Relaxed structures from a DFT study of interstitial B in Te (P3121)

They can include metastable forms and reference structures, such as a clean host or a free molecule. Learned potentials proposed many of the starting structures, and made any amorphous part.

A periodic cell (BTe54, charge +3), relaxed in r2SCAN+rVV10:
55
Lattice="-13.4167 0 0 -6.7084 -11.6192 0 -6.7084 3.8731 11.8911" pbc="T T T"
Te -7.302 -5.065 0.049
Te -11.824 -5.006 0.049
Te -0.695 -1.143 -0.001
Te -9.621 -8.884 0.053
Te -5.055 -1.126 0.085
Te -17.883 -8.781 0.176
Te -8.27 0.412 1.57
Te -7.834 -7.833 1.994
Te -5.486 -3.952 2.019
Te -10.015 -3.861 2.017
Te -14.474 -3.808 2.003
Te -12.362 -0.077 1.993
Te -3.226 -0.03 2.041
Te -12.107 -7.54 2.242
Te -16.523 -7.466 2.294
Te -9.585 -6.782 3.976
Te -18.532 -6.614 4.032
Te -7.244 -2.922 3.957
Te -16.245 -2.794 3.962
Te -11.81 -2.764 3.958
Te -14.039 0.989 3.994
Te -5.016 0.996 3.971
Te -9.761 1.196 3.958
Te -13.94 -6.484 4.069
Te -9.641 -1.033 5.84
Te -14.106 -8.775 5.917
Te -18.539 -8.805 6.045
Te -20.702 -4.973 5.972
Te -16.275 -4.916 6.019
Te -11.738 -4.909 5.975
Te -14.075 -1.153 5.983
Te -18.434 -1.07 5.964
Te -22.941 -8.937 6.051
Te -21.02 -7.859 7.938
Te -12.38 -7.758 7.902
Te -9.895 -3.8 7.889
Te -16.613 -0.027 7.938
Te -7.829 0.094 7.85
Te -16.658 -7.753 7.983
Te -14.481 -3.872 7.985
Te -18.897 -3.817 7.963
Te -12.2 -0.107 7.984
Te -20.737 -2.546 9.719
Te -11.6 -2.75 9.804
Te -23.078 -7.047 9.894
Te -14.006 -6.701 9.94
Te -16.261 -2.864 9.92
Te -18.504 0.964 9.866
Te -9.588 1.118 9.873
Te -18.424 -6.807 9.958
Te -13.963 0.907 9.97
Te -20.618 -4.639 11.732
B -22.53 -5.873 11.828
Te -16.621 2.353 11.816
Te -9.528 -0.991 11.865

A periodic cell (BTe54, charge +1), relaxed in r2SCAN+rVV10:
55
Lattice="-13.4167 0 0 -6.7084 -11.6192 0 -6.7084 3.8731 11.8911" pbc="T T T"
Te -7.216 -4.902 0.011
Te -9.559 -1.042 0.035
Te -16.606 -7.729 1.938
Te -12.224 -7.744 1.94
Te -14.43 -3.878 1.933
Te -7.678 0.002 1.94
Te -7.876 -8.041 2.021
Te -9.969 -3.904 1.962
Te -5.44 -3.792 1.96
Te -3.002 0.148 2.035
Te -12.678 0.23 1.97
B -21.17 -10.268 2.713
Te -18.359 -6.699 3.89
Te -13.971 -6.702 3.898
Te -11.726 -2.851 3.894
Te -16.156 -2.835 3.915
Te -7.24 -2.778 3.907
Te -9.4 1.062 3.9
Te -4.945 1.081 3.912
Te -9.637 -6.694 3.977
Te -14.069 1.326 4.875
Te -13.949 -8.832 5.9
Te -16.231 -4.956 5.894
Te -11.705 -4.941 5.889
Te -7.265 -4.887 5.907
Te -18.434 -1.019 5.916
Te -9.492 -1.03 5.922
Te -18.234 -8.68 5.989
Te -9.894 -8.685 6.043
Te -14.051 -1.329 6.106
Te -21.249 -7.741 7.923
Te -12.172 -7.687 7.893
Te -14.414 -3.905 7.921
Te -9.893 -3.862 7.911
Te -18.914 -3.833 7.884
Te -7.724 0.012 7.905
Te -16.452 -7.661 7.974
Te -16.682 0.024 7.957
Te -12.199 -0.035 7.983
Te -18.406 -6.755 9.835
Te -20.682 -2.82 9.848
Te -9.552 1.033 9.831
Te -22.927 -6.703 9.924
Te -13.951 -6.649 9.906
Te -16.212 -2.852 9.884
Te -11.69 -2.862 9.863
Te -18.459 1.083 9.874
Te -13.982 1.051 9.89
Te -16.427 -5.053 11.779
Te -20.711 -4.957 11.848
Te -11.747 2.765 11.771
Te -7.352 2.81 11.778
Te -25.165 -4.948 11.875
Te -22.956 -1.082 11.859
Te -18.476 -1.074 11.857

A periodic cell (BTe54, charge -1), relaxed in r2SCAN+rVV10:
55
Lattice="-13.4167 0 0 -6.7084 -11.6192 0 -6.7084 3.8731 11.8911" pbc="T T T"
Te -11.794 -5.027 0.003
Te -18.221 -9.176 0.128
Te -14.363 -8.798 0.217
B -16.4 -8.747 1.387
Te -7.733 -0.226 1.853
Te -3.302 -0.052 1.931
Te -7.747 -7.789 1.968
Te -9.994 -3.938 1.988
Te -5.661 -3.801 2.015
Te -14.39 -3.729 1.956
Te -12.208 -0.143 1.95
Te -12.225 -7.773 2.138
Te -16.514 -6.752 2.368
Te -16.22 -10.186 3.251
Te -9.523 -6.773 3.926
Te -16.195 -2.792 3.912
Te -5.076 0.927 3.905
Te -13.948 0.962 3.906
Te -11.709 -2.881 3.964
Te -7.488 -2.733 3.992
Te -18.779 -6.477 4.051
Te -13.665 -6.667 4.165
Te -9.567 -1.014 5.825
Te -22.969 -8.952 5.942
Te -18.433 -8.702 5.878
Te -18.52 -1.183 5.932
Te -13.949 -1.093 5.942
Te -14.029 -8.904 6.001
Te -11.659 -5.063 6.042
Te -7.462 -4.964 5.964
Te -16.229 -4.863 5.959
Te -7.777 -0.082 7.816
Te -21.154 -7.874 7.867
Te -16.748 -7.627 7.892
Te -14.402 -3.873 7.94
Te -16.684 -0.076 7.9
Te -12.069 -0.082 7.876
Te -12.237 -7.848 7.988
Te -9.908 -3.956 8.039
Te -19.062 -3.852 7.993
Te -9.531 1.064 9.745
Te -22.974 -6.818 9.829
Te -13.919 0.966 9.787
Te -18.55 -6.729 9.876
Te -14.051 -6.746 9.871
Te -16.192 -2.869 9.873
Te -20.809 -2.719 9.873
Te -18.472 0.937 9.854
Te -11.627 -3.07 10.055
Te -16.278 2.61 11.803
Te -11.775 2.695 11.828
Te -7.385 2.725 11.843
Te -16.261 -4.993 11.877
Te -14.028 -1.089 11.876
Te -9.577 -0.942 11.867

A periodic cell (BTe54, charge -3), relaxed in r2SCAN+rVV10:
55
Lattice="-13.4167 0 0 -6.7084 -11.6192 0 -6.7084 3.8731 11.8911" pbc="T T T"
Te -11.799 -5.043 0.018
Te -9.479 -0.684 0.071
Te -13.947 -0.84 0.174
Te -18.79 -9.326 0.324
B -12.834 0.52 1.693
Te -16.902 -7.85 1.908
Te -7.773 -7.654 1.919
Te -14.551 -4.022 1.915
Te -5.578 -3.843 1.93
Te -12.165 -7.754 2.006
Te -3.158 0.025 1.956
Te -10.041 -4.17 2.071
Te -7.395 0.211 2.06
Te -11.208 -0.761 2.477
Te -20.707 -10.371 3.51
Te -18.494 -6.717 3.9
Te -16.22 -2.913 3.886
Te -7.275 -2.807 3.921
Te -13.935 -6.837 3.989
Te -9.591 -6.724 3.982
Te -4.939 1.068 3.963
Te -11.892 -3.208 4.084
Te -9.155 1.152 4.096
Te -18.561 -8.869 5.839
Te -14.029 -0.928 5.761
Te -14.063 -9.091 5.916
Te -20.739 -4.972 5.924
Te -23.018 -8.873 5.972
Te -16.232 -4.958 5.95
Te -18.484 -1.12 5.971
Te -11.949 -5.377 6.063
Te -9.698 -1.314 6.064
Te -21.01 -7.613 7.834
Te -12.386 0.08 7.823
Te -16.656 -7.796 7.892
Te -18.894 -3.83 7.909
Te -14.396 -3.82 7.928
Te -10.116 -3.804 7.878
Te -7.845 -0.087 7.899
Te -16.716 0.002 7.956
Te -12.029 -7.917 8.061
Te -13.981 -6.786 9.818
Te -18.353 -6.696 9.845
Te -22.68 -6.51 9.757
Te -16.223 -2.798 9.848
Te -14.079 1.176 9.794
Te -11.851 -2.885 9.852
Te -20.638 -2.79 9.858
Te -9.564 0.979 9.872
Te -18.462 1.1 9.894
Te -16.274 -4.971 11.824
Te -9.706 -1.196 11.792
Te -20.645 -4.964 11.874
Te -14.096 -1.076 11.861
Te -11.773 2.777 11.866

A periodic cell (BTe54, charge -2, atomic moments summing to 0.6 μB), relaxed in r2SCAN+rVV10:
55
Lattice="-13.4167 0 0 -6.7084 -11.6192 0 -6.7084 3.8731 11.8911" pbc="T T T"
Te -18.225 -9.202 0.186
Te -14.435 -8.888 0.275
B -16.417 -8.813 1.483
Te -14.354 -3.723 1.941
Te -7.776 -0.273 1.879
Te -3.313 -0.034 1.924
Te -7.757 -7.759 1.979
Te -10.036 -3.953 1.964
Te -5.665 -3.807 1.985
Te -12.2 -0.139 1.971
Te -12.3 -7.747 2.085
Te -16.483 -6.785 2.405
Te -16.263 -10.272 3.337
Te -9.558 -6.715 3.911
Te -16.159 -2.794 3.889
Te -7.498 -2.709 3.939
Te -13.951 0.991 3.905
Te -5.072 0.966 3.891
Te -11.681 -2.875 3.983
Te -18.775 -6.432 4.056
Te -13.647 -6.599 4.184
Te -9.61 -1.125 5.849
Te -22.979 -8.928 5.933
Te -18.436 -8.682 5.878
Te -7.477 -4.976 5.93
Te -18.534 -1.179 5.908
Te -13.942 -1.092 5.948
Te -16.173 -4.86 5.956
Te -14.055 -8.96 6.056
Te -11.663 -5.135 6.069
Te -7.772 0.012 7.772
Te -21.184 -7.844 7.871
Te -16.73 -7.619 7.891
Te -14.344 -3.861 7.946
Te -19.014 -3.82 7.918
Te -16.696 -0.058 7.879
Te -12.079 -0.067 7.881
Te -12.218 -7.833 7.986
Te -9.846 -3.922 8.054
Te -9.517 1.062 9.75
Te -22.983 -6.786 9.849
Te -20.711 -2.682 9.806
Te -18.465 0.958 9.83
Te -13.935 0.978 9.786
Te -18.545 -6.684 9.854
Te -14.02 -6.725 9.879
Te -16.176 -2.86 9.858
Te -11.575 -3.075 10.066
Te -16.337 2.531 11.82
Te -11.79 2.716 11.822
Te -7.368 2.725 11.846
Te -16.255 -4.99 11.875
Te -18.576 -1.246 11.856
Te -14.043 -1.118 11.859
Te -9.539 -0.974 11.865

A periodic cell (BTe54, atomic moments summing to 0.6 μB), relaxed in r2SCAN+rVV10:
55
Lattice="-13.4167 0 0 -6.7084 -11.6192 0 -6.7084 3.8731 11.8911" pbc="T T T"
Te -9.576 -8.851 0
Te -18.176 -9.095 0.17
Te -14.342 -8.864 0.187
B -16.312 -8.776 1.424
Te -7.715 -0.245 1.858
Te -3.293 -0.062 1.947
Te -7.801 -7.781 1.971
Te -10.013 -3.951 1.98
Te -5.653 -3.831 2.017
Te -14.354 -3.732 1.964
Te -12.203 -0.12 1.965
Te -12.336 -7.816 2.067
Te -16.525 -6.755 2.318
Te -16.194 -10.216 3.289
Te -9.589 -6.782 3.917
Te -16.182 -2.788 3.907
Te -5.074 0.93 3.906
Te -13.947 0.982 3.916
Te -11.737 -2.872 3.951
Te -7.48 -2.742 3.975
Te -13.852 -6.694 4.106
Te -18.742 -6.451 4.162
Te -9.552 -1.005 5.823
Te -22.967 -8.939 5.94
Te -18.422 -8.711 5.914
Te -7.468 -4.987 5.949
Te -18.505 -1.177 5.93
Te -13.952 -1.092 5.941
Te -14.044 -8.922 6.008
Te -11.735 -5.026 6.016
Te -16.191 -4.84 5.993
Te -7.765 -0.089 7.801
Te -21.164 -7.871 7.879
Te -16.706 -7.64 7.919
Te -16.686 -0.079 7.906
Te -12.086 -0.086 7.874
Te -12.25 -7.835 7.973
Te -9.949 -3.95 8.002
Te -19.071 -3.888 7.953
Te -14.388 -3.848 7.965
Te -9.506 1.081 9.742
Te -22.969 -6.821 9.844
Te -20.815 -2.724 9.82
Te -13.927 0.957 9.794
Te -18.51 -6.748 9.888
Te -13.992 -6.736 9.899
Te -16.222 -2.854 9.872
Te -18.474 0.95 9.851
Te -11.601 -3.029 10.049
Te -9.504 -0.915 11.805
Te -16.273 2.606 11.811
Te -11.757 2.677 11.84
Te -18.514 -1.141 11.881
Te -14.031 -1.099 11.878
Te -7.35 2.735 11.871

A periodic cell (BTe54, charge +2, atomic moments summing to 0.6 μB), relaxed in r2SCAN+rVV10:
55
Lattice="-13.4167 0 0 -6.7084 -11.6192 0 -6.7084 3.8731 11.8911" pbc="T T T"
Te -17.971 -8.813 0.136
Te -9.577 -8.834 0.095
Te -11.847 -5.132 0.124
Te -7.282 -5.056 0.058
Te -5.051 -1.069 0.086
Te -8.335 0.421 1.51
Te -10.013 -3.892 2.037
Te -5.468 -3.925 2.02
Te -14.48 -3.798 2.007
Te -12.369 -0.067 1.989
Te -3.227 -0.001 2.044
Te -7.734 -7.799 2.057
Te -16.495 -7.474 2.259
Te -12.041 -7.536 2.267
Te -9.772 1.246 3.929
Te -18.468 -6.577 4.035
Te -13.942 -6.51 4.023
Te -7.228 -2.94 3.977
Te -16.239 -2.778 3.973
Te -11.792 -2.782 3.967
Te -14.025 1.01 3.994
Te -5.018 1.024 3.969
Te -9.415 -6.737 4.057
Te -9.625 -0.972 5.816
Te -14.135 -8.766 5.905
Te -20.71 -5.056 5.954
Te -16.27 -4.9 6.027
Te -11.758 -4.922 5.975
Te -18.449 -1.072 5.965
Te -14.052 -1.126 5.987
Te -22.904 -8.929 6.052
Te -18.53 -8.755 6.055
Te -7.845 0.138 7.838
Te -12.412 -7.748 7.886
Te -18.881 -3.831 7.945
Te -9.898 -3.833 7.889
Te -16.625 -0.038 7.943
Te -20.986 -7.857 7.956
Te -16.651 -7.697 8.009
Te -14.469 -3.853 8.002
Te -12.177 -0.071 7.979
Te -20.739 -2.634 9.707
Te -11.579 -2.795 9.836
Te -23.157 -7.145 9.852
Te -14.039 -6.69 9.932
Te -18.537 0.872 9.879
Te -9.584 1.13 9.868
Te -18.426 -6.717 9.977
Te -16.23 -2.852 9.953
Te -13.943 0.917 9.964
B -22.634 -5.935 11.736
Te -20.76 -4.684 11.701
Te -16.697 2.273 11.771
Te -9.529 -0.988 11.877
Te -7.422 2.744 11.888

A periodic cell (BTe54, charge +3), relaxed in r2SCAN+rVV10:
55
Lattice="-13.4167 0 0 -6.7084 -11.6192 0 -6.7084 3.8731 11.8911" pbc="T T T"
Te -9.578 -8.849 0.023
Te -15.923 -4.84 0.053
Te -16.798 -7.826 1.949
Te -5.655 -3.932 1.924
Te -7.822 0.039 1.877
Te -7.749 -7.788 1.981
Te -12.045 -7.626 2.032
Te -3.248 -0.052 1.969
Te -12.231 0.015 1.999
Te -9.956 -3.789 2.182
Te -14.314 -3.713 2.179
Te -7.411 -2.842 3.844
Te -14.011 -6.692 3.909
Te -16.305 -2.732 3.917
Te -14.054 1.023 3.929
Te -9.545 1.026 3.881
Te -5.054 1.05 3.879
Te -18.535 -6.844 3.952
Te -9.534 -6.765 3.966
Te -11.777 -2.772 4.034
Te -5.077 -1.023 5.842
Te -18.588 -8.953 5.928
Te -14.001 -8.794 5.884
Te -20.681 -5.001 5.895
Te -9.646 -1.079 5.868
Te -23.005 -8.879 5.958
Te -16.288 -4.982 5.959
Te -11.93 -5.023 5.961
Te -14.096 -1.082 5.969
Te -18.582 -4.02 7.512
Te -16.735 -7.878 7.911
Te -21.239 -7.758 7.929
Te -12.215 -7.743 7.916
Te -10.187 -3.905 7.892
Te -16.751 0.004 7.941
Te -12.338 -0.011 7.949
Te -7.777 0.123 7.864
Te -14.447 -3.866 7.994
Te -20.797 -2.436 9.146
Te -18.563 1.055 9.846
Te -18.463 -6.789 9.851
Te -22.982 -6.73 9.894
Te -14.022 -6.718 9.851
Te -16.291 -2.885 9.876
Te -11.861 -2.861 9.901
Te -14.109 1.027 9.879
Te -9.566 1.176 9.89
B -20.715 -2.018 11.318
Te -18.616 -1.083 11.846
Te -11.773 2.737 11.844
Te -11.9 -5.024 11.887
Te -20.696 -4.23 11.863
Te -14.144 -1.114 11.883
Te -20.711 2.836 11.883
Te -16.344 2.776 11.887

A periodic cell (BTe54, charge +2, atomic moments summing to 0.5 μB), relaxed in r2SCAN+rVV10:
55
Lattice="-13.4167 0 0 -6.7084 -11.6192 0 -6.7084 3.8731 11.8911" pbc="T T T"
Te -9.587 -8.874 0.016
Te -11.723 -5.151 0.128
Te -7.344 -5.136 0.11
Te -9.613 -0.593 0.098
Te -14.537 -3.902 1.94
Te -5.539 -3.916 1.948
Te -3.292 -0.045 1.937
Te -7.773 -7.803 2.012
Te -16.699 -7.748 1.97
Te -12.215 -7.732 1.995
Te -9.937 -3.944 1.95
Te -12.444 -0.018 1.975
Te -7.526 0.11 2.096
Te -18.475 -6.714 3.939
Te -14.031 -6.668 3.938
Te -16.29 -2.865 3.899
Te -11.753 -2.886 3.901
Te -14.116 1.022 3.939
Te -5.072 1.036 3.916
Te -9.505 1.15 3.876
Te -9.537 -6.679 3.952
Te -7.265 -2.829 3.968
Te -14.03 -1.246 5.841
Te -18.505 -8.836 5.911
Te -16.303 -5 5.943
Te -11.843 -5.017 5.911
Te -9.671 -1.078 5.928
Te -14.058 -8.783 5.96
Te -9.56 -8.752 5.962
Te -20.716 -4.94 5.952
Te -18.493 -1.124 5.966
Te -12.078 -0.211 7.568
Te -16.484 -0.173 7.717
Te -21.199 -7.681 7.945
Te -16.724 -7.743 7.915
Te -12.289 -7.673 7.936
Te -18.907 -3.852 7.923
Te -14.487 -3.937 7.907
Te -9.998 -3.853 7.859
Te -7.885 0.044 7.92
Te -22.928 -6.353 9.721
Te -11.786 -2.831 9.834
Te -18.48 -6.667 9.86
Te -14.075 -6.65 9.869
Te -16.234 -2.903 9.893
Te -20.67 -2.77 9.861
Te -17.989 0.962 9.887
Te -9.646 1.029 9.853
Te -14.079 0.904 9.996
B -16.05 1.602 10.646
Te -7.404 2.786 11.838
Te -20.715 -4.871 11.863
Te -11.81 -4.899 11.861
Te -9.623 -1.107 11.878
Te -11.829 2.824 11.883

A periodic cell (BTe54, charge +2, atomic moments summing to 0.6 μB), relaxed in r2SCAN+rVV10:
55
Lattice="-13.4167 0 0 -6.7084 -11.6192 0 -6.7084 3.8731 11.8911" pbc="T T T"
Te -9.5 -8.808 0.019
Te -2.929 -4.855 -0.001
Te -7.258 -5.065 0.073
Te -5.186 -1.313 0.818
Te -16.708 -7.73 1.946
Te -12.29 -7.742 1.942
Te -10.086 -3.861 1.942
Te -14.513 -3.835 1.94
Te -12.236 0.025 1.916
Te -7.739 -7.685 1.983
Te -8.025 0.055 1.976
Te -5.46 -4.13 2.116
Te -2.986 0.103 2.176
Te -18.489 -6.728 3.943
Te -14.016 -6.654 3.9
Te -9.565 -6.63 3.929
Te -11.816 -2.818 3.909
Te -14.004 1.095 3.912
Te -9.702 1.158 3.917
Te -7.32 -2.876 4.001
Te -16.208 -2.827 4.014
Te -5.035 1.104 3.962
Te -14.006 -8.791 5.857
Te -9.577 -8.73 5.94
Te -11.816 -4.94 5.93
Te -9.55 -1.091 5.861
Te -18.512 -8.869 5.969
Te -20.738 -4.962 5.999
Te -16.261 -4.939 5.976
Te -14.023 -1.079 5.986
Te -5.159 -1.033 5.984
Te -7.644 -0.093 7.659
Te -16.542 -7.858 7.766
Te -12.058 -0.08 7.793
Te -21.236 -7.686 7.935
Te -12.221 -7.717 7.894
Te -10.001 -3.874 7.889
Te -14.436 -3.842 7.928
Te -18.964 -3.896 7.99
Te -16.786 0.072 7.961
Te -14.016 -6.655 9.82
Te -23.045 -6.633 9.846
Te -18.35 -7.261 9.863
Te -20.751 -2.798 9.852
Te -16.185 -2.824 9.911
Te -11.755 -2.829 9.856
Te -18.586 1.051 9.863
Te -13.613 1.065 9.924
Te -9.673 1.165 9.904
B -11.673 2.204 10.533
Te -16.393 2.825 11.84
Te -20.779 -4.908 11.853
Te -11.813 -4.922 11.872
Te -18.59 -1.071 11.879
Te -7.372 2.872 11.875

A periodic cell (BTe54, charge +1), relaxed in r2SCAN+rVV10:
55
Lattice="-13.4167 0 0 -6.7084 -11.6192 0 -6.7084 3.8731 11.8911" pbc="T T T"
Te -5.224 -8.976 0.027
Te -14.058 -8.849 0.008
Te -2.866 -4.913 0.002
Te -5.074 -1.021 0.004
Te -13.992 -1.171 0.053
Te -16.769 -7.77 1.87
Te -7.766 -7.69 1.887
Te -12.236 -7.728 1.965
Te -14.557 -3.956 1.998
Te -9.925 -3.763 1.983
Te -5.544 -3.755 1.952
Te -12.248 0.119 2.009
Te -7.72 0.087 1.962
Te -3.245 0.059 1.985
Te -18.599 -6.76 3.807
Te -14.003 -6.711 3.923
Te -9.527 -6.711 3.864
Te -7.326 -2.714 3.88
Te -11.748 -2.599 3.864
Te -5.035 1.092 3.906
Te -9.492 1.155 3.905
Te -16.274 -2.92 3.988
Te -14.035 0.995 3.973
Te -16.679 -5.258 5.66
Te -18.728 -9 5.848
Te -14.029 -8.807 5.938
Te -9.563 -8.814 5.9
Te -7.395 -4.923 5.884
Te -5.092 -1.034 5.919
Te -9.475 -0.923 5.942
Te -11.771 -4.645 6.061
Te -13.726 -1.412 6.341
B -13.041 -3.315 7.486
Te -16.854 -7.815 7.836
Te -21.194 -7.704 7.881
Te -12.241 -7.713 7.92
Te -19.03 -3.856 7.879
Te -9.672 -3.805 7.876
Te -16.69 0.018 7.892
Te -7.702 0.101 7.939
Te -12.11 0.282 7.948
Te -14.94 -4.415 8.003
Te -11.904 -2.902 9.441
Te -18.506 -6.701 9.843
Te -18.411 1.11 9.843
Te -14.042 -6.839 9.934
Te -22.936 -6.666 9.86
Te -20.743 -2.813 9.876
Te -14.01 1.191 9.866
Te -9.444 1.159 9.901
Te -16.403 -2.74 9.952
Te -16.345 -4.912 11.861
Te -18.389 -1.025 11.854
Te -13.985 -0.962 11.854
Te -16.246 2.849 11.869

A periodic cell (BTe54, atomic moments summing to 0.6 μB), relaxed in r2SCAN+rVV10:
55
Lattice="-13.4167 0 0 -6.7084 -11.6192 0 -6.7084 3.8731 11.8911" pbc="T T T"
Te -18.485 -8.785 0.05
Te -14.048 -8.838 0.018
Te -9.67 -8.796 0.043
Te -9.573 -1.069 0.048
Te -11.82 -4.966 0.076
Te -3.243 0.353 1.822
Te -5.764 -4.059 1.897
Te -14.18 -3.962 1.914
Te -16.746 -7.742 2.043
Te -12.251 -7.716 2.017
Te -7.811 -7.748 2.03
Te -12.264 -0.027 2.035
Te -7.786 0.003 2.019
Te -9.957 -3.876 2.065
Te -16.538 -2.683 3.027
Te -4.974 1.157 3.839
Te -7.323 -2.921 3.941
Te -18.552 -6.827 3.995
Te -13.993 -6.654 3.971
Te -9.549 -6.718 3.986
Te -11.743 -2.845 4.007
Te -14.084 0.904 3.974
Te -9.525 1.029 3.984
B -16.251 -2.355 5.193
Te -14.293 -1.325 5.861
Te -18.142 -1.157 5.85
Te -18.536 -8.966 6.035
Te -22.975 -8.826 5.999
Te -14.013 -8.803 5.958
Te -20.763 -5.002 5.987
Te -11.798 -4.939 6.029
Te -16.198 -4.463 5.989
Te -9.554 -1.081 5.996
Te -16.709 -7.78 7.89
Te -18.891 -3.912 7.932
Te -7.65 -0.06 7.923
Te -21.179 -7.73 7.974
Te -12.23 -7.736 7.956
Te -9.954 -3.843 7.985
Te -16.536 0.064 8.042
Te -14.44 -3.765 8.11
Te -12.142 0.043 8.057
Te -18.464 -6.724 9.834
Te -22.943 -6.686 9.924
Te -13.99 -6.726 9.911
Te -20.675 -2.889 9.9
Te -16.414 -2.779 9.881
Te -11.69 -2.752 9.936
Te -13.99 1.003 9.901
Te -9.334 0.992 9.897
Te -18.409 1.063 9.892
Te -14.283 -1.219 11.848
Te -11.772 2.84 11.816
Te -22.81 -1.088 11.862
Te -20.699 2.749 11.873

A periodic cell (BTe54, charge -1), relaxed in r2SCAN+rVV10:
55
Lattice="-13.4167 0 0 -6.7084 -11.6192 0 -6.7084 3.8731 11.8911" pbc="T T T"
Te -13.59 -8.587 0.059
Te -9.742 -8.469 0.11
Te -11.897 -5.33 0.114
B -11.774 -7.494 0.802
Te -10.104 -3.922 1.919
Te -7.857 -0.133 1.905
Te -12.231 -0.001 1.933
Te -16.683 -7.729 1.968
Te -14.461 -3.881 1.955
Te -5.479 -3.846 1.963
Te -3.341 -0.054 1.962
Te -7.643 -7.576 2.129
Te -11.894 -7.859 2.988
Te -18.454 -6.697 3.92
Te -7.245 -2.876 3.925
Te -16.243 -2.798 3.894
Te -11.783 -2.843 3.896
Te -13.982 1.007 3.912
Te -9.506 0.971 3.901
Te -14.259 -6.536 4.029
Te -5.103 0.768 4.002
Te -9.158 -6.489 4.152
Te -16.292 -4.952 5.885
Te -11.874 -4.942 5.942
Te -14.018 -1.095 5.943
Te -9.545 -1.063 5.939
Te -22.981 -8.869 6.046
Te -18.519 -8.875 5.95
Te -14.102 -8.72 5.991
Te -20.616 -5.062 5.953
Te -18.553 -1.341 5.963
Te -16.747 -7.745 7.9
Te -12.317 -7.576 7.907
Te -10.01 -3.872 7.896
Te -12.197 0.044 7.902
Te -16.82 0.102 7.896
Te -7.696 0.094 7.921
Te -21.209 -7.756 7.984
Te -18.797 -3.944 8.003
Te -14.452 -3.731 7.958
Te -20.69 -2.886 9.791
Te -16.219 -2.568 9.826
Te -13.983 1.08 9.838
Te -9.507 1.081 9.845
Te -18.601 1.168 9.823
Te -22.968 -6.679 9.935
Te -18.507 -6.641 9.856
Te -14.062 -6.619 9.853
Te -11.725 -2.804 9.855
Te -9.544 -1.081 11.843
Te -16.447 2.68 11.792
Te -11.817 2.786 11.849
Te -11.808 -4.94 11.875
Te -13.99 -1.03 11.876
Te -20.715 2.766 11.855

A periodic cell (BTe54, charge -1), relaxed in r2SCAN+rVV10:
55
Lattice="-13.4167 0 0 -6.7084 -11.6192 0 -6.7084 3.8731 11.8911" pbc="T T T"
Te -9.559 -8.776 0.015
Te -7.399 -4.933 0.004
Te -13.947 -8.776 0.054
Te -14.131 -1.47 0.403
Te -11.284 0.476 1.759
Te -10.174 -3.712 1.873
Te -3.187 -0.079 1.936
Te -7.819 -7.658 2.015
Te -16.692 -7.593 1.956
Te -12.177 -7.639 2.026
Te -14.568 -4.1 2.037
Te -5.577 -3.833 1.97
B -12.967 -0.842 2.229
Te -7.395 0.186 2.211
Te -12.089 -2.566 3.588
Te -13.877 0.673 3.702
Te -18.459 -6.664 3.94
Te -7.307 -2.813 3.949
Te -13.956 -6.674 4.001
Te -9.575 -6.617 3.984
Te -16.28 -2.924 3.981
Te -4.899 1.129 3.96
Te -9.083 1.244 4.148
Te -18.471 -8.754 5.924
Te -9.549 -8.804 5.898
Te -18.482 -1.066 5.942
Te -16.277 -4.988 6.005
Te -11.913 -5.04 5.97
Te -7.335 -4.927 5.954
Te -14.031 -1.138 5.989
Te -9.667 -1.106 6.017
Te -13.969 -8.94 6.082
Te -10.126 -3.789 7.841
Te -21.124 -7.672 7.926
Te -14.402 -3.891 7.949
Te -18.917 -3.803 7.925
Te -16.719 0.066 7.914
Te -12.185 0.104 7.887
Te -16.593 -7.713 7.979
Te -7.836 -0.067 7.968
Te -12.203 -7.708 8.089
Te -22.823 -6.503 9.835
Te -11.908 -2.733 9.815
Te -18.556 1.116 9.816
Te -18.38 -6.666 9.88
Te -20.701 -2.814 9.886
Te -16.222 -2.816 9.873
Te -14.049 1.05 9.865
Te -9.633 0.974 9.875
Te -13.979 -6.863 10.047
Te -11.842 -4.871 11.769
Te -18.562 -1.061 11.813
Te -9.751 -1.202 11.864
Te -11.794 2.812 11.87
Te -16.193 3.002 11.877

A periodic cell (BTe54, charge -2, atomic moments summing to 0.6 μB), relaxed in r2SCAN+rVV10:
55
Lattice="-13.4167 0 0 -6.7084 -11.6192 0 -6.7084 3.8731 11.8911" pbc="T T T"
Te -13.968 -8.853 -0.001
Te -11.801 -5.048 0.006
Te -9.443 -0.806 0.078
Te -0.579 -0.819 0.126
Te -18.815 -9.275 0.278
B -19.572 -11.078 1.605
Te -16.913 -7.883 1.937
Te -7.787 -7.647 1.926
Te -14.559 -4.022 1.923
Te -5.562 -3.867 1.931
Te -12.191 -7.756 2.006
Te -10.01 -4.154 2.046
Te -3.148 0.02 1.952
Te -7.376 0.187 2.141
Te -11.216 -0.714 2.346
Te -20.659 -10.399 3.488
Te -18.51 -6.716 3.915
Te -16.222 -2.91 3.893
Te -7.27 -2.842 3.923
Te -13.979 -6.819 3.97
Te -9.594 -6.733 3.978
Te -11.848 -3.19 4.036
Te -4.898 1.076 3.983
Te -9.143 1.164 4.102
Te -14.004 -0.947 5.776
Te -18.579 -8.849 5.871
Te -20.743 -4.983 5.932
Te -16.238 -4.952 5.947
Te -14.014 -9.002 5.959
Te -23.011 -8.884 5.956
Te -9.591 -1.21 6.048
Te -18.475 -1.111 5.975
Te -11.899 -5.276 6.053
Te -12.354 0.056 7.823
Te -16.687 -7.792 7.904
Te -21.089 -7.632 7.877
Te -18.905 -3.852 7.911
Te -14.393 -3.806 7.915
Te -10.082 -3.826 7.896
Te -16.692 -0.013 7.947
Te -7.788 -0.067 7.951
Te -12.097 -7.862 8.051
Te -14.033 -6.73 9.805
Te -22.803 -6.537 9.786
Te -11.842 -2.884 9.838
Te -16.222 -2.812 9.844
Te -14.06 1.115 9.804
Te -18.38 -6.705 9.866
Te -20.67 -2.84 9.869
Te -18.452 1.032 9.91
Te -9.567 0.961 9.881
Te -16.28 -4.959 11.834
Te -9.696 -1.206 11.802
Te -14.072 -1.097 11.856
Te -11.778 2.788 11.884
